Computed properties of RuNiGa2 (P4/mmm)

The starting structure is that of CoFe (Pm-3m), with Co replaced by equal parts of Ru and Ni and Fe replaced by Ga in one ordered arrangement.

LDA: plane-wave DFT (GPAW), gave the structure
PET-OMat-S: machine-learned potential, relaxed for itself
r2SCAN: meta-GGA DFT (VASP), at the LDA geometry

Computing times, on virtual CPUs of a shared server
Method | k-points | One run
LDA (GPAW) | 12×12×7 | 64 s on 2 CPUs
r2SCAN (VASP) | 12×12×7 | not given
PET-OMat-S | n/a | under 1 s on 1 CPU
One run is the wall time to compute the 4-atom cell from scratch, at fixed geometry with those k-points, plus any analysis of its bands, orbitals and charges, which differs between methods.

The density of states is a broadened average over interpolated bands, and can be 20% or more from the value at the Fermi level itself. The properties listed below are for a state with no moment on Ni. The Fermi velocity is from interpolated bands, which at times puts it 10 to 20% too low.

Formation energy (eV/atom): LDA gives −0.400, PET-OMat-S gives −0.338
Volume per atom (Å³): LDA gives 12.37, PET-OMat-S gives 13.21
Bulk modulus (GPa): LDA gives 217, PET-OMat-S gives 165
Density of states at E_F (states/eV per atom): LDA gives 0.35, r2SCAN gives 0.31
Shear modulus (GPa): LDA gives 87, PET-OMat-S gives 66
Debye temperature from elasticity (K): LDA gives 425, PET-OMat-S gives 375
Highest phonon at Γ (cm⁻¹): LDA gives 251, PET-OMat-S gives 228
Mean Fermi velocity (10⁵ m/s): LDA gives 5.5, r2SCAN gives 6.0

It has no band gap in LDA, and the states at the Fermi level are mainly Ru d and Ni d.

At 0 K, LDA finds no imaginary vibration at the zone centre.

data_RuNiGa2
_symmetry_space_group_name_H-M 'P4/mmm'
_symmetry_Int_Tables_number 123
_cell_length_a 2.971
_cell_length_b 2.971
_cell_length_c 5.606
_cell_angle_alpha 90
_cell_angle_beta 90
_cell_angle_gamma 90
loop_
_atom_site_label
_atom_site_fract_x
_atom_site_fract_y
_atom_site_fract_z
Ni1 0.5 0.5 0
Ga1 0 0 0.2449
Ru1 0.5 0.5 0.5